Relaxed structures: AuIn4

Biaxial strain was applied to AuIn4 in the (100) plane. Positive strain is tensile. Indices refer to the conventional cell of the ordered crystal (C2/m). The atoms and the rest of the lattice relaxed, so that the only stress is the imposed one.

AuIn4 (C2/m), -1% biaxial strain in the (100) plane, relaxed in PBEsol (GPAW):
{"group": "C2/m", "cell": {"a": 6.232, "b": 3.517, "c": 10.958, "beta": 100.66}, "sites": [["Au", "2b", 0, 0.5, 0], ["In", "4i", 0.1109, 0, 0.8239], ["In", "4i", 0.2015, 0.5, 0.607]]}

AuIn4 (C2/m), +1% biaxial strain in the (100) plane, relaxed in PBEsol (GPAW):
{"group": "C2/m", "cell": {"a": 6.085, "b": 3.588, "c": 11.179, "beta": 100.01}, "sites": [["Au", "2b", 0, 0.5, 0], ["In", "4i", 0.1088, 0, 0.8254], ["In", "4i", 0.2034, 0.5, 0.6076]]}

AuIn4 (C2/m), +2% biaxial strain in the (100) plane, relaxed in PBEsol (GPAW):
{"group": "C2/m", "cell": {"a": 5.974, "b": 3.623, "c": 11.291, "beta": 98.94}, "sites": [["Au", "2b", 0, 0.5, 0], ["In", "4i", 0.1094, 0, 0.8261], ["In", "4i", 0.2052, 0.5, 0.6078]]}

AuIn4 (C2/m), +2% biaxial strain in the (100) plane, other dimensions held, relaxed in PBEsol (GPAW):
{"group": "C2/m", "cell": {"a": 6.156, "b": 3.623, "c": 11.29, "beta": 100.34}, "sites": [["Au", "2b", 0, 0.5, 0], ["In", "4i", 0.1081, 0, 0.8275], ["In", "4i", 0.2036, 0.5, 0.6082]]}
